LaTiSc2O6 (I-42m)

LaTiSc2O6 was modelled from LaYAl2O6 (I-42m; itself made from LaAlO3 by substitution) by replacing Y by Bi, then replacing Al by Sc, then replacing Bi by Ti.

Method
PBE: plane-wave DFT (VASP), gave the structure
MACE-MPA-0: machine-learned potential, relaxed for itself

Computing times, on virtual CPUs of a shared server
Method | k-points | One run
PBE (VASP) | 6×6×6 | 5.6 min on 2 CPUs
MACE-MPA-0 | n/a | under 1 s on 1 CPU
One run is the wall time to compute the 10-atom cell from scratch, at fixed geometry with those k-points, plus any analysis of its bands, orbitals and charges, which differs between methods.

A machine-learned potential finds that this structure, once disturbed, distorts and gains at least 173 meV per atom. PBE often misses the gap of magnetic compounds like this one. The spins were started parallel, and another order may lie lower.

Structure
The crystal is tetragonal, I-42m (No. 121), with a = 5.565 Å, c = 8.008 Å. Its sites are O 8i (0.341, 0.341, 0.212), 4c (0, 1/2, 0); Sc 4d (0, 1/2, 1/4); Ti 2b (0, 0, 1/2); La 2a (0, 0, 0). Ti has 4 O at 2.11 Å.

Properties
Property | PBE | MACE-MPA-0
Formation energy (eV/atom) | −3.076 | −3.244
Spin moment per atom (μB) | 0.10 | n/a
Volume per atom (Å³) | 12.40 | 12.28

It has no band gap in PBE.

Stability
At 0 K, MACE-MPA-0 finds it unstable, with imaginary vibration at the zone centre (down to 259i cm⁻¹).